Relaxed structures from a DFT study of C on Cd's site in CdS (P63mc)

They can include metastable forms and reference structures, such as a clean host or a free molecule. Learned potentials proposed many of the starting structures, and made any amorphous part.

A periodic cell (CCd47S48, charge +1, atomic moments summing to 0.5 μB), relaxed in r2SCAN+rVV10:
96
Lattice="0 0 13.4722 12.4308 7.1769 0 0 14.3539 0" pbc="T T T"
Cd 2.08 5.816 0.049
Cd 6.265 6 0.026
Cd 6.153 13.175 0.029
Cd 12.424 16.675 0.026
Cd 4.03 2.479 0.056
Cd 8.404 9.649 0.052
Cd 10.331 12.994 0.055
Cd 1.929 13.189 0.054
Cd 10.495 20.387 0.054
S 0 2.39 2.404
S 4.143 9.562 2.516
S 8.287 16.74 2.524
S 4.106 2.37 2.559
S 2.037 5.947 2.555
S 6.208 5.968 2.557
S 10.366 6.023 2.558
S 8.329 9.546 2.557
S 6.225 13.145 2.559
S 10.397 13.123 2.558
S 2.068 13.198 2.556
S 12.43 16.753 2.557
Cd 1.961 1.258 3.391
Cd 0.004 4.651 3.4
Cd 4.132 4.773 3.389
Cd 2.075 8.357 3.366
Cd 6.22 8.376 3.365
Cd 10.471 8.436 3.398
Cd 8.3 11.948 3.389
Cd 0.001 11.972 3.389
Cd 4.133 11.954 3.368
Cd 10.356 15.534 3.368
Cd 6.211 15.55 3.373
Cd 8.301 19.135 3.37
S 4.156 4.784 5.933
S 10.329 8.348 5.927
S 2.083 8.356 5.911
S 6.212 8.38 5.911
S 0.002 11.941 5.933
S 4.129 11.942 5.915
S 8.274 11.961 5.933
S 12.429 11.985 5.929
S 2.104 15.526 5.921
S 10.344 15.535 5.914
S 6.216 15.556 5.918
S 8.3 19.119 5.915
Cd 0.003 2.38 6.602
Cd 6.242 5.989 6.74
Cd -0.001 9.532 6.737
Cd 6.187 13.163 6.741
Cd 2.082 5.972 6.763
Cd 4.141 9.559 6.773
Cd 8.278 9.57 6.764
Cd 2.069 13.143 6.767
Cd 10.347 13.151 6.766
Cd 4.15 16.748 6.767
Cd 8.287 16.736 6.777
Cd 10.363 20.316 6.763
S 0.006 2.382 9.141
S 2.057 5.966 9.315
S 6.234 5.982 9.286
S 10.355 5.987 9.314
S -0.001 9.544 9.286
S 4.144 9.56 9.326
S 8.3 9.55 9.315
S 10.374 13.146 9.317
S 2.078 13.171 9.317
S 6.199 13.158 9.288
S 4.136 16.727 9.317
S 8.288 16.738 9.329
Cd 10.416 8.395 10.041
Cd 12.429 11.89 10.042
Cd 2.023 1.224 10.061
Cd 4.159 4.785 10.065
Cd 2.066 8.361 10.136
Cd 6.22 8.364 10.143
Cd 0.003 11.942 10.062
Cd 4.143 11.956 10.143
Cd 8.275 11.96 10.067
Cd 6.214 15.539 10.148
Cd 10.364 15.542 10.147
Cd 8.289 19.134 10.148
S 4.187 4.804 12.611
S 10.894 8.675 12.636
S 12.424 11.334 12.639
S 8.231 11.978 12.612
S 12.423 19.072 12.608
S 1.531 1.498 12.65
S 8.384 4.843 12.689
S 2.049 8.238 12.68
S 6.324 8.413 12.686
S 4.04 12.014 12.686
S 10.366 15.415 12.688
S 6.102 15.589 12.69
C 12.428 9.562 12.762
Cd 4.134 9.547 13.446
Cd 8.285 16.734 13.457

A periodic cell (CCd23S24, charge +2), relaxed in HSE06:
48
Lattice="8.2872 0 -6.7361 -4.1436 7.1769 -6.7361 4.1436 7.1769 6.7361" pbc="T T T"
Cd 1.577 8.046 -10.004
S 6.153 8.359 -7.721
S 4.038 4.707 -7.574
S 2 8.293 -7.574
Cd 8.203 9.549 -6.764
Cd 4.101 9.569 -6.808
Cd 1.988 5.886 -6.68
Cd 5.876 6.094 -6.706
S 8.704 2.574 -4.916
S 6.208 6.001 -4.258
S 4.114 9.539 -4.278
S 6.185 13.063 -4.292
S 4.052 2.416 -4.176
S 2.058 5.925 -4.15
S 8.236 9.548 -4.24
S 0.079 9.632 -4.209
S -2.024 5.889 -4.048
Cd 8.318 4.867 -3.538
Cd -1.922 8.33 -3.519
Cd 0.091 4.607 -3.366
Cd 4.184 4.802 -3.358
Cd 2.091 8.333 -3.393
Cd 6.184 8.397 -3.364
Cd 4.113 11.891 -3.389
Cd 8.228 11.907 -3.362
Cd 10.216 8.372 -3.201
S 8.225 4.729 -1.002
S 1.971 8.323 -0.874
S 4.202 4.814 -0.844
S 6.143 8.388 -0.844
S -0.068 11.96 -0.822
S 4.033 11.987 -0.841
S 10.399 8.419 -0.748
S 1.767 1.585 -0.626
S 0.284 4.248 -0.611
Cd 10.24 6.035 -0.138
Cd 4.044 9.554 -0.064
Cd 4.242 2.494 0.038
Cd 6.269 6.016 0.006
Cd 8.29 9.455 -0.026
Cd 2.238 6.039 0.079
C 0.823 2.806 0.173
Cd 1.958 12.937 0.199
S 3.98 9.504 2.476
S 2.137 6.019 2.559
S 6.258 6.064 2.565
Cd 6.064 8.478 3.282
Cd 4.212 4.842 3.394

A periodic cell (CCd23S24, charge +1, net moment 1 μB), relaxed in HSE06:
48
Lattice="8.2872 0 -6.7361 -4.1436 7.1769 -6.7361 4.1436 7.1769 6.7361" pbc="T T T"
Cd 1.697 8.132 -10.108
S 6.183 8.3 -7.698
S 4.056 4.723 -7.571
S 2.025 8.312 -7.626
Cd 4.134 9.533 -6.794
Cd 8.221 9.55 -6.784
Cd 1.996 5.919 -6.693
Cd 6.047 5.953 -6.733
Cd -2.214 5.956 -6.575
S 8.501 2.459 -4.883
S 6.253 5.975 -4.251
S 4.118 9.543 -4.258
S 8.241 9.566 -4.25
S 6.192 13.065 -4.293
S 4.021 2.411 -4.17
S 0.071 9.628 -4.222
S -2.018 5.948 -4.064
S 2.043 5.92 -4.148
Cd 8.357 4.729 -3.557
Cd -2.022 8.43 -3.527
Cd 4.195 4.812 -3.373
Cd 2.076 8.333 -3.385
Cd 6.201 8.378 -3.381
Cd 4.119 11.911 -3.367
Cd 8.265 11.934 -3.371
Cd 1.898 1.301 -3.311
Cd 0.053 4.62 -3.283
Cd 10.216 8.349 -3.227
S 8.236 4.701 -0.994
S 4.217 4.82 -0.851
S 1.997 8.316 -0.861
S 6.131 8.396 -0.854
S 10.373 8.407 -0.764
S -0.043 11.968 -0.832
S 4.009 12.029 -0.82
S 1.79 1.584 -0.585
S 0.253 4.279 -0.578
Cd 10.249 6.019 -0.15
Cd 4.204 2.469 -0.002
Cd 2.172 5.97 0.037
Cd 6.278 6.018 0.002
Cd 8.274 9.465 -0.023
Cd 4.044 9.585 -0.039
C 0.743 2.776 0.206
S 2.132 5.998 2.546
S 3.993 9.519 2.5
S 6.269 6.089 2.568
Cd 4.222 4.841 3.37

A periodic cell (CCd23S24), relaxed in HSE06:
48
Lattice="8.2872 0 -6.7361 -4.1436 7.1769 -6.7361 4.1436 7.1769 6.7361" pbc="T T T"
S 6.238 8.369 -7.823
S 2.182 8.363 -7.699
S 4.089 4.803 -7.623
S 6.462 1.697 -7.234
Cd 6.191 5.996 -6.87
Cd 0.042 9.458 -6.876
Cd -1.963 5.934 -6.753
Cd 2.03 5.986 -6.756
Cd 4.241 9.586 -6.809
Cd 4.044 2.478 -6.675
C 7.539 2.834 -6.437
S 8.109 2.513 -4.806
S 6.167 6.007 -4.305
S 4.168 9.525 -4.264
S 0.076 9.567 -4.302
S 6.237 13.167 -4.288
S 4.092 2.402 -4.163
S -2.004 5.878 -4.17
S 1.993 5.924 -4.186
S 8.379 9.505 -4.188
Cd -2.08 8.383 -3.751
Cd 6.214 1.225 -3.509
Cd 8.21 4.796 -3.474
Cd 4.128 4.815 -3.393
Cd 2.083 8.328 -3.377
Cd 6.255 8.37 -3.398
Cd 0.057 11.914 -3.369
Cd 4.188 11.921 -3.412
Cd 8.278 11.933 -3.429
Cd 0.007 4.578 -3.3
Cd 2.136 1.088 -3.191
S 4.175 4.74 -0.853
S 8.411 4.841 -0.926
S 6.261 8.312 -0.865
S 4.191 11.824 -0.872
S 2.038 8.156 -0.829
S 0.08 11.897 -0.83
S 2.07 1.131 -0.724
S -0.174 4.272 -0.554
Cd 10.533 6.108 -0.093
Cd 6.274 5.91 -0.024
Cd 4.119 9.418 -0.032
Cd 0.004 9.478 -0.03
Cd 2.088 5.76 0.124
S 6.261 5.939 2.512
S 4.24 9.439 2.51
S 2.088 5.984 2.647
Cd 2.204 8.411 3.532

A periodic cell (CCd23S24, charge +2), relaxed in DD-RSH-CAM:
48
Lattice="8.2872 0 -6.7361 -4.1436 7.1769 -6.7361 4.1436 7.1769 6.7361" pbc="T T T"
Cd 1.591 8.053 -10.013
S 6.152 8.355 -7.724
S 4.039 4.708 -7.573
S 2.001 8.293 -7.576
Cd 8.2 9.549 -6.765
Cd 4.102 9.569 -6.809
Cd 1.988 5.886 -6.68
Cd 5.892 6.083 -6.714
S 8.692 2.567 -4.919
S 6.209 6.002 -4.262
S 4.115 9.536 -4.278
S 6.185 13.062 -4.294
S 4.05 2.416 -4.174
S 8.238 9.547 -4.24
S 0.079 9.632 -4.208
S 2.055 5.923 -4.148
S -2.023 5.889 -4.045
Cd 8.318 4.865 -3.542
Cd -1.924 8.331 -3.522
Cd 0.088 4.605 -3.363
Cd 4.186 4.803 -3.358
Cd 2.09 8.332 -3.393
Cd 6.186 8.396 -3.363
Cd 4.115 11.889 -3.389
Cd 8.229 11.907 -3.362
Cd 10.219 8.374 -3.197
S 8.227 4.73 -1.005
S 1.968 8.321 -0.873
S 4.203 4.814 -0.843
S 6.146 8.39 -0.841
S -0.067 11.961 -0.82
S 4.027 11.993 -0.841
S 10.415 8.428 -0.74
S 1.756 1.584 -0.624
S 0.276 4.24 -0.607
Cd 10.243 6.039 -0.14
Cd 4.042 9.556 -0.067
Cd 4.237 2.492 0.036
Cd 6.271 6.016 0.007
Cd 8.296 9.457 -0.024
Cd 2.234 6.034 0.08
C 0.812 2.8 0.174
Cd 1.955 12.951 0.199
S 3.976 9.505 2.473
S 2.137 6.021 2.563
S 6.261 6.066 2.568
Cd 6.059 8.48 3.285
Cd 4.213 4.843 3.395

A periodic cell (CCd23S24, charge +1, net moment 1 μB), relaxed in DD-RSH-CAM:
48
Lattice="8.2872 0 -6.7361 -4.1436 7.1769 -6.7361 4.1436 7.1769 6.7361" pbc="T T T"
Cd 1.714 8.142 -10.119
S 6.182 8.294 -7.7
S 4.057 4.724 -7.57
S 2.024 8.313 -7.631
Cd 4.134 9.531 -6.795
Cd 8.219 9.549 -6.785
Cd 1.995 5.92 -6.693
Cd 6.059 5.943 -6.739
Cd -2.217 5.966 -6.573
S 8.492 2.455 -4.883
S 6.254 5.976 -4.255
S 4.118 9.541 -4.258
S 8.242 9.566 -4.25
S 6.192 13.065 -4.295
S 4.019 2.41 -4.167
S 0.071 9.628 -4.221
S -2.016 5.948 -4.061
S 2.041 5.918 -4.147
Cd 8.356 4.729 -3.561
Cd -2.024 8.431 -3.529
Cd 4.196 4.812 -3.374
Cd 2.075 8.331 -3.385
Cd 6.202 8.377 -3.381
Cd 4.12 11.909 -3.366
Cd 8.266 11.935 -3.371
Cd 1.895 1.303 -3.308
Cd 0.05 4.618 -3.278
Cd 10.219 8.351 -3.225
S 8.238 4.7 -0.997
S 4.218 4.82 -0.85
S 1.995 8.313 -0.86
S 6.133 8.398 -0.852
S 10.384 8.414 -0.759
S -0.041 11.968 -0.831
S 4.004 12.035 -0.818
S 1.781 1.583 -0.582
S 0.247 4.273 -0.575
Cd 10.252 6.021 -0.151
Cd 4.199 2.467 -0.004
Cd 2.169 5.965 0.038
Cd 6.279 6.018 0.002
Cd 8.278 9.468 -0.02
Cd 4.043 9.587 -0.042
C 0.737 2.772 0.209
S 2.132 5.999 2.548
S 3.99 9.52 2.497
S 6.273 6.092 2.57
Cd 4.224 4.842 3.37

A periodic cell (CCd23S24), relaxed in DD-RSH-CAM:
48
Lattice="8.2872 0 -6.7361 -4.1436 7.1769 -6.7361 4.1436 7.1769 6.7361" pbc="T T T"
S 6.237 8.367 -7.831
S 2.183 8.365 -7.702
S 4.088 4.805 -7.624
S 6.468 1.698 -7.233
Cd 6.191 5.993 -6.871
Cd 0.04 9.46 -6.878
Cd -1.965 5.936 -6.751
Cd 2.03 5.988 -6.755
Cd 4.243 9.587 -6.81
Cd 4.048 2.48 -6.672
C 7.534 2.838 -6.434
S 8.113 2.512 -4.811
S 6.167 6.009 -4.307
S 4.168 9.524 -4.263
S 0.076 9.567 -4.303
S 6.237 13.167 -4.292
S 4.09 2.401 -4.158
S -1.999 5.877 -4.166
S 1.99 5.923 -4.186
S 8.382 9.504 -4.188
Cd -2.082 8.384 -3.758
Cd 6.216 1.226 -3.514
Cd 8.21 4.794 -3.478
Cd 4.127 4.815 -3.393
Cd 2.082 8.328 -3.376
Cd 6.257 8.371 -3.398
Cd 0.056 11.915 -3.368
Cd 4.188 11.921 -3.412
Cd 8.279 11.933 -3.431
Cd 0.009 4.575 -3.294
Cd 2.131 1.09 -3.186
S 4.176 4.741 -0.853
S 8.416 4.842 -0.928
S 6.265 8.312 -0.864
S 4.19 11.824 -0.871
S 2.036 8.15 -0.827
S 0.08 11.895 -0.828
S 2.057 1.137 -0.714
S -0.171 4.267 -0.553
Cd 10.536 6.115 -0.097
Cd 6.276 5.909 -0.024
Cd 4.119 9.415 -0.034
Cd 0.003 9.476 -0.031
Cd 2.083 5.753 0.123
S 6.261 5.941 2.513
S 4.239 9.438 2.507
S 2.087 5.986 2.648
Cd 2.207 8.411 3.536

A periodic cell (CCd23S24, charge +1, atomic moments summing to 0.5 μB), relaxed in r2SCAN+rVV10:
48
Lattice="8.2872 0 -6.7361 -4.1436 7.1769 -6.7361 4.1436 7.1769 6.7361" pbc="T T T"
S 2.146 8.378 -7.676
S 6.245 8.379 -7.686
S 4.081 4.817 -7.587
S 6.539 1.647 -7.28
Cd -1.998 6.004 -6.756
Cd 6.141 6.009 -6.786
Cd 4.182 9.59 -6.764
Cd 6.329 13.152 -6.773
Cd 4.077 2.473 -6.691
Cd 2.003 5.993 -6.724
C 7.603 2.818 -6.485
S 8.177 2.507 -4.843
S 6.175 6.001 -4.262
S 0.108 9.623 -4.316
S 6.215 13.208 -4.258
S 4.137 2.425 -4.182
S -2.033 5.89 -4.17
S 1.971 5.976 -4.161
S 4.201 9.561 -4.231
S 8.383 9.567 -4.153
Cd 6.253 1.264 -3.495
Cd 8.233 4.784 -3.481
Cd -1.787 8.268 -3.481
Cd 4.087 4.832 -3.398
Cd 2.125 8.385 -3.368
Cd 6.281 8.378 -3.396
Cd 0.073 11.963 -3.363
Cd 4.176 11.954 -3.368
Cd 8.238 11.983 -3.382
Cd -0.008 4.593 -3.338
Cd 2.187 1.091 -3.217
S 4.136 4.759 -0.859
S 8.368 4.813 -0.932
S 6.282 8.325 -0.866
S 1.983 1.191 -0.753
S 2.02 8.2 -0.826
S 0.069 11.917 -0.827
S 4.156 11.86 -0.844
S -0.166 4.303 -0.577
Cd 4.127 2.29 -0.165
Cd 4.132 9.44 -0.062
Cd 6.243 5.917 -0.044
Cd 0.042 9.531 0.031
Cd 2.118 5.836 0.172
S 6.272 5.959 2.488
S 4.293 9.466 2.481
S 2.092 6.035 2.693
Cd 2.225 8.486 3.458
